Computed properties of ZrTaSn2S8 (P2/m)

ZrTaSn2S8 was modelled from ZrTaSn2Se8 (P2/m; itself made from SnSe2 by substitution) by replacing Se by S.

How was it computed?
Structure relaxed by r2SCAN+D3(BJ) in the program VASP. Also run on that structure: the hybrid HSE06+D3(BJ) (VASP). Relaxed separately: rev-vdW-DF2 (VASP).

Computing times, on virtual CPUs of a shared Intel Xeon server
Method | k-points | One run
r2SCAN+D3(BJ) (VASP) | 4×9×4 | not given
r2SCAN+D3(BJ) (GPAW) | 4×9×4 | 8.3 min on 8 CPUs
rev-vdW-DF2 (VASP) | 4×9×4 | not given
MS-B86bl (VASP) | 4×9×4 | not given
HSE06+D3(BJ) (VASP) | 4×8×4 | not given
One run is the wall time to compute the 12-atom cell from scratch, at fixed geometry with those k-points, plus any analysis of its bands, orbitals and charges, which differs between methods. HSE06+D3(BJ) (VASP) takes its exact exchange from every second k-point along each axis.

The formation energy's elemental references include the S8 molecule. HSE06+D3(BJ) tends to make a metal's bands too wide and its moments too large, so a GGA is often nearer to measurement. The density of states is a broadened average over interpolated bands, and can be 20% or more from the value at the Fermi level itself.

Where are the atoms?
The crystal is monoclinic (P2/m). Its primitive cell in POSCAR format:
ZrTaSn2S8
1.0
8.6726 0 -0.305
0 3.5827 0
-0.5248 0 8.7121
S Zr Sn Ta
8 1 2 1
Direct
0.7102 0.5 0.5394
0.8018 0.5 0.9553
0.96 0 0.274
0.04 0 0.726
0.1982 0.5 0.0447
0.2898 0.5 0.4606
0.464 0 0.7926
0.536 0 0.2074
0.5 0 0.5
0.2566 0.5 0.752
0.7434 0.5 0.248
0 0 0

What does the calculation predict?
Formation energy (eV/atom): r2SCAN+D3(BJ) gives −1.016, rev-vdW-DF2 gives −0.929
Volume per atom (Å³): r2SCAN+D3(BJ) gives 22.51, rev-vdW-DF2 gives 22.46
Density of states within 0.4 eV of E_F (states/eV per atom): r2SCAN+D3(BJ) gives 0.20, HSE06+D3(BJ) gives 0.12, rev-vdW-DF2 gives 0.23

It has no band gap in r2SCAN+D3(BJ), and the states at the Fermi level are mainly Ta d and S p. It has none in HSE06+D3(BJ) either.